ZnHg2Cu3 (P-3m1)

This crystal was modelled from AuCu (P4/mmm) by replacing Au by Pd, then replacing 66.7% of the Pd by Hg in an ordered pattern, then replacing Pd by Zn.

How was it computed?
We optimised the atoms and lattice with plane-wave r2SCAN in our DFT code, keeping the symmetry. For comparison we relaxed it with the hybrid HSE06 (our DFT code), PBEsol (our DFT code) and r2SCAN+SOC (our DFT code).

Computing times, on virtual CPUs of a shared AMD EPYC server
Method | k-points | One run
r2SCAN (our DFT code) | 9×9×7 | 36 s on 1 CPU
PBEsol (our DFT code) | 9×9×7 | 27 s on 1 CPU
mTASK (VASP) | 9×9×7 | not given
r2SCAN+SOC (our DFT code) | 9×9×7 | 78 s on 2 CPUs
HSE06 (our DFT code) | 7×7×6 | 32 s on 4 CPUs
One run is the wall time to compute the 6-atom cell from scratch, at fixed geometry with those k-points, plus any analysis of its bands, orbitals and charges, which differs between methods.

A machine-learned potential finds that this structure, once disturbed, distorts and gains at least 31 meV per atom. HSE06 tends to make a metal's bands too wide and its moments too large, so a GGA is often nearer to measurement. The density of states is a broadened average over interpolated bands, and can be 20% or more from the value at the Fermi level itself.

Where are the atoms?
Trigonal, P-3m1 (No. 164), with a = 4.364 Å, c = 5.456 Å
Cu 1a (0, 0, 0), 2d (2/3, 1/3, 0.348)
Hg 2d (1/3, 2/3, 0.172)
Zn 1b (0, 0, 1/2)

What does the calculation predict?
Formation energy (eV/atom): r2SCAN gives 0.131, HSE06 gives 0.030, PBEsol gives 0.078, r2SCAN+SOC gives 0.088
Volume per atom (Å³): r2SCAN gives 15.00, HSE06 gives 15.39, PBEsol gives 14.69, r2SCAN+SOC gives 14.89
Bulk modulus (GPa): HSE06 gives 101, PBEsol gives 124
Density of states at E_F (states/eV per atom): r2SCAN gives 0.23, HSE06 gives 0.19, PBEsol gives 0.23, r2SCAN+SOC gives 0.23
Highest phonon at Γ (cm⁻¹): r2SCAN gives 165, HSE06 gives 163, PBEsol gives 172

It has no band gap in r2SCAN. It has none in HSE06 either.

What is known of its stability?
At 0 K, r2SCAN finds no imaginary vibration at the zone centre, though the machine-learned potential PET-OMat-S finds almost no stiffness against one strain. In r2SCAN it is unstable against its elements.